NaNd4Fe10As10 (I4/m)

The starting structure is that of NaSr4Fe10As10 (I4/m), with Sr replaced by Nd.

Method
VASP relaxed the atoms and the lattice in PBE, with PBE PAW potentials (Na_pv, Fe_pv, As, Nd_3), a 520 eV cutoff, Gaussian smearing of 0.1 eV and 4×4×4 k-points along the computed cell's own vectors. The spins are collinear and spin–orbit coupling is left out, so no moment has an orbital part. An atom's moment is the part within a sphere round it, so the atoms' moments needn't add up to the cell's.

Computing times, on virtual CPUs of a shared server
Method | k-points | Work | Runs | Total CPU time
PBE (VASP) | 4×4×4 | 1 cell of 25 atoms, relaxed | 5 | 24 h
A total includes any relaxation, mostly from another method's geometry, and further runs for band edges, spin states, other properties or references, whose cells and meshes can differ.

The 4f electrons of Nd are frozen in the core, as in Nd³⁺, so no computed moment includes theirs. By Hund's rules the free ion has 3.27 μB, from spin and orbit together, and a crystal's field can lower that. The PBE formation energy is against the pure elements, each relaxed by the same method, and has no fitted corrections. In a test on known compounds, such values lay typically 0.05 eV per atom from measured enthalpies, and over 0.18 in one case of ten. It doesn't show whether the crystal is stable against other compounds.

Structure
The crystal is tetragonal (I4/m). Its 25-atom cell in fractional coordinates:
a, b, c = 8.19, 8.19, 8.19 Å; α, β, γ = 113.94°, 113.94°, 100.86°
Na 0 0 0
Fe 0.151 0.4505 0.1005
Fe 0.5495 0.65 0.7005
Fe 0.9495 0.849 0.2995
Fe 0.35 0.0505 0.8995
Fe 0.75 0.25 0.5
Fe 0.4505 0.35 0.2995
Fe 0.849 0.5495 0.8995
Fe 0.25 0.75 0.5
Fe 0.65 0.9495 0.1005
Fe 0.0505 0.151 0.7005
As 0.2386 0.4376 0.3996
As 0.6377 0.6377 0
As 0.038 0.839 0.6004
As 0.4376 0.038 0.199
As 0.839 0.2386 0.801
As 0.3623 0.3623 0
As 0.7614 0.5624 0.6004
As 0.161 0.7614 0.199
As 0.5624 0.962 0.801
As 0.962 0.161 0.3996
Nd 0.4003 0.198 0.5983
Nd 0.802 0.4003 0.2024
Nd 0.198 0.5997 0.7976
Nd 0.5997 0.802 0.4017

Spin moments in μB, without the 4f electrons of Nd, in the same order of atoms:
PBE: 0.00 0.00 0.00 0.00 0.00 0.00 0.00 0.00 0.00 0.00 0.00 0.00 0.00 0.00 0.00 0.00 0.00 0.00 0.00 0.00 0.00 0.00 0.00 0.00 0.00

Results
Net spin moment of the 25-atom cell, without the 4f electrons of Nd: PBE gives 0.00 μB
Formation energy: PBE gives −0.556 eV/atom
Volume: PBE gives 16.64 Å³ per atom

In PBE the state given has no atom with a moment of 0.1 μB or more, and no gap or one of under 0.1 eV. Its spins started with sizes of 3 μB on Fe. The crystal was first relaxed from a start with parallel spins, and two other patterns of signs were then tried at that geometry. Both ended with much the same moments as the first. An order that wasn't tried may lie lower. The relaxation kept the symmetry of the atoms and their starting spins. Any distortions of under 0.02 Å were then averaged out.